Relaxed structures: Cu2HgSnSe2Te2

In Cu2HgSnSe2Te2, a fraction x of the Hg atoms was replaced by Zn. Every composition used one cell of 16 atoms with 2 of these sites, and the atoms and the lattice relaxed.

Cu2HgSnSe2Te2 (Fmm2), relaxed in PBEsol (VASP):
{"group": "Fmm2", "cell": {"a": 8.516, "b": 8.525, "c": 11.826}, "sites": [["Cu", "8b", 0.25, 0.25, 0.4991], ["Hg", "4a", 0, 0, 0.7674], ["Se", "8c", 0, 0.2444, 0.4024], ["Sn", "4a", 0, 0, 0.2675], ["Te", "8d", 0.2487, 0, 0.1151]]}

Cu4ZnHgSn2Se4Te4 (Amm2), relaxed in PBEsol (VASP):
{"group": "Amm2", "cell": {"a": 8.434, "b": 8.401, "c": 11.778}, "sites": [["Cu", "8f", 0.2542, 0.2467, 0.0015], ["Hg", "2a", 0, 0, 0.2323], ["Se", "4d", 0, 0.246, 0.5951], ["Se", "4e", 0.5, 0.2434, 0.606], ["Sn", "2a", 0, 0, 0.7321], ["Sn", "2b", 0.5, 0, 0.2351], ["Te", "4c", 0.25, 0, 0.3861], ["Te", "4c", 0.263, 0, 0.8769], ["Zn", "2b", 0.5, 0, 0.7297]]}

Cu2ZnSnSe2Te2 (Fmm2), relaxed in r2SCAN (VASP):
{"group": "Fmm2", "cell": {"a": 8.314, "b": 8.422, "c": 11.813}, "sites": [["Cu", "8b", 0.25, 0.25, 0.0018], ["Se", "8d", 0.2433, 0, 0.1053], ["Sn", "4a", 0, 0, 0.7351], ["Te", "8c", 0, 0.2371, 0.3763], ["Zn", "4a", 0, 0, 0.2297]]}

Cu2ZnSnSe2Te2 (Fmm2), relaxed in PBEsol (VASP):
{"group": "Fmm2", "cell": {"a": 8.281, "b": 8.356, "c": 11.706}, "sites": [["Cu", "8b", 0.25, 0.25, 0.002], ["Se", "8d", 0.2417, 0, 0.1037], ["Sn", "4a", 0, 0, 0.735], ["Te", "8c", 0, 0.2355, 0.378], ["Zn", "4a", 0, 0, 0.2293]]}
